Triclinic HfZr2S3Te3 from first principles

The starting structure is that of ZrTe2 (P-3m1), with 1/2 of the Te replaced by S and 1/3 of the Zr replaced by Hf in one ordered arrangement.

rVV10: plane-wave DFT (our DFT code), gave the structure

Computing times, on virtual CPUs of a shared AMD EPYC server
Method | k-points | One run
rVV10 (our DFT code) | 8×5×3 | 1.7 min on 1 CPU
r2SCAN+D3(BJ) (VASP) | 8×5×3 | not given
r2SCAN-L (VASP) | 8×5×3 | not given
HSE06+D3(BJ) (our DFT code) | 8×5×3 | 2.2 min on 6 CPUs
One run is the wall time to compute the 9-atom cell from scratch, at fixed geometry with those k-points, plus any analysis of its bands, orbitals and charges, which differs between methods.

The formation energy's elemental references include the S8 molecule. The density of states is a broadened average over interpolated bands, and can be 20% or more from the value at the Fermi level itself. The geometry comes from the rVV10 functional, which tends to make lattice constants too large, by up to about 3%.

data_HfZr2S3Te3
_symmetry_space_group_name_H-M 'P1'
_symmetry_Int_Tables_number 1
_cell_length_a 3.808
_cell_length_b 6.538
_cell_length_c 10.141
_cell_angle_alpha 84.79
_cell_angle_beta 79.2
_cell_angle_gamma 89.97
loop_
_atom_site_label
_atom_site_fract_x
_atom_site_fract_y
_atom_site_fract_z
S1 0.899 0.2188 0.2005
S2 0.773 0.8041 0.4574
S3 0.5583 0.2095 0.8838
Zr1 0.334 0.0095 0.3314
Zr2 0.6821 0.0135 0.6645
Te1 0.4322 0.7084 0.1342
Te2 0.2244 0.3118 0.536
Te3 0.0987 0.7156 0.7904
Hf1 0.9984 0.0088 0.0018

Formation energy (eV/atom): rVV10 gives −1.248
Volume per atom (Å³): rVV10 gives 27.44
Bulk modulus (GPa): rVV10 gives 31
Density of states at E_F (states/eV per atom): rVV10 gives 0.15
Shear modulus (GPa): rVV10 gives 18
Highest phonon at Γ (cm⁻¹): rVV10 gives 291

It has no band gap in rVV10, and the states at the Fermi level are mainly Zr d and Te p.

At 0 K, rVV10 finds no imaginary vibration at the zone centre.